Relaxed structures: NaAsF6

In NaAsF6, every As atom was replaced by P or Bi. Each began in the structure of NaAsF6, and the atoms and the lattice relaxed within its symmetry.

NaAsF6 (R-3), relaxed in LDA (SIESTA):
{"group": "R-3", "cell": {"a": 4.817, "c": 13.772}, "sites": [["As", "3a", 0, 0, 0], ["F", "18f", 0.0163, 0.6267, 0.5926], ["Na", "3b", 0, 0, 0.5]]}

NaPF6 (R-3), relaxed in LDA (SIESTA):
{"group": "R-3", "cell": {"a": 4.687, "c": 13.348}, "sites": [["F", "18f", 0.0319, 0.6261, 0.5963], ["Na", "3b", 0, 0, 0.5], ["P", "3a", 0, 0, 0]]}

NaBiF6 (R-3), relaxed in PBEsol (VASP):
{"group": "R-3", "cell": {"a": 5.452, "c": 15.357}, "sites": [["Bi", "3a", 0, 0, 0], ["F", "18f", 0.0194, 0.7091, 0.0765], ["Na", "3b", 0, 0, 0.5]]}

NaBiF6 (R-3), relaxed in LDA (SIESTA) (doubtful: it relaxed to a cell whose proportions differ from the given one's by over 8%):
{"group": "R-3", "cell": {"a": 4.918, "c": 15.218}, "sites": [["Bi", "3a", 0, 0, 0], ["F", "18f", 0.0111, 0.6926, 0.7447], ["Na", "3b", 0, 0, 0.5]]}

NaPF6 (R-3), held on the lattice of NaAsF6, relaxed in PBEsol (VASP):
{"group": "R-3", "cell": {"a": 5.279, "c": 14.188}, "sites": [["F", "18f", 0.0508, 0.2733, 0.0663], ["Na", "3b", 0, 0, 0.5], ["P", "3a", 0, 0, 0]]}

NaPF6 (R-3), held on the lattice of NaAsF6, relaxed in LDA (SIESTA):
{"group": "R-3", "cell": {"a": 4.816, "c": 13.781}, "sites": [["F", "18f", 0.0248, 0.7367, 0.9316], ["Na", "3b", 0, 0, 0.5], ["P", "3a", 0, 0, 0]]}
